Relaxed structures: InGa2N2Sb

One point defect at a time was put into InGa2N2Sb: Sb-on-In antisite; Sb vacancy. The perfect cell has 30 atoms. Its lattice was held, and the atoms relaxed.

InGa2N2Sb (Cm), relaxed in PBEsol (VASP):
{"group": "Cm", "cell": {"a": 6.167, "b": 12.182, "c": 3.174, "beta": 120.97}, "sites": [["Ga", "4b", 0.4544, 0.2104, 0.9545], ["In", "2a", 0.1661, 0, 0.1651], ["N", "4b", 0.2497, 0.1981, 0.2498], ["Sb", "2a", 0.1756, 0.5, 0.1762]]}

A neutral Sb-on-In antisite in InGa2N2Sb (Cm), 30-atom cell, relaxed in PBEsol (VASP):
30
Lattice="4.7603 -6.091 2.6438 -4.7603 -6.091 -2.6438 6.3471 0 -5.2876" pbc="T T T"
Sb 1.576 -6.091 -6.998
Ga 3.179 -8.656 -5.523
Ga 3.179 -3.526 -5.523
Sb -0.036 -6.091 -4.358
Sb 3.221 -6.091 -4.352
Sb 6.341 -6.091 -4.376
N 3.178 -9.768 -3.967
N 6.347 -9.761 -3.96
N 3.178 -2.414 -3.967
N 6.347 -2.421 -3.96
Ga 1.59 -9.62 -2.888
Ga 4.757 -9.609 -2.88
Ga 1.59 -2.562 -2.888
Ga 4.757 -2.573 -2.88
In -1.573 -6.091 -1.762
In 1.594 -6.091 -1.78
In 7.91 -6.091 -1.79
In 4.745 -6.091 -1.745
N -1.591 -8.513 -1.322
N 1.584 -8.517 -1.326
N 4.76 -8.506 -1.315
N -1.591 -3.669 -1.322
N 1.584 -3.665 -1.326
N 4.76 -3.676 -1.315
Ga -0.001 -8.661 -0.25
Ga -0.001 -3.521 -0.25
Ga 3.168 -8.655 -0.243
Ga 3.168 -3.527 -0.243
Sb 3.123 -6.091 0.903
Sb 6.429 -6.091 0.903

A neutral Sb vacancy in InGa2N2Sb (Cm), 30-atom cell, relaxed in PBEsol (VASP):
29
Lattice="4.7603 -6.091 2.6438 -4.7603 -6.091 -2.6438 6.3471 0 -5.2876" pbc="T T T"
In 1.423 -6.091 -7.273
Ga 3.168 -8.707 -5.499
Ga 3.168 -3.475 -5.499
Sb 3.139 -6.091 -4.446
Sb 6.437 -6.091 -4.312
Sb 0.175 -6.091 -4.207
N 3.159 -9.852 -3.944
N 6.362 -9.808 -3.938
N 6.362 -2.374 -3.938
N 3.159 -2.33 -3.944
Ga 1.565 -9.679 -2.883
Ga 4.762 -9.704 -2.875
Ga 1.565 -2.503 -2.883
Ga 4.762 -2.478 -2.875
In 8.136 -6.091 -2.003
In -1.648 -6.091 -1.793
In 4.653 -6.091 -1.743
In 1.735 -6.091 -1.574
N -1.582 -8.733 -1.26
N 1.581 -8.561 -1.31
N 4.742 -8.532 -1.341
N 4.742 -3.65 -1.341
N 1.581 -3.621 -1.31
N -1.582 -3.449 -1.26
Ga 3.173 -8.873 -0.344
Ga 3.173 -3.309 -0.344
Ga 0.009 -8.694 -0.209
Ga 0.009 -3.488 -0.209
Sb 6.173 -6.091 0.906
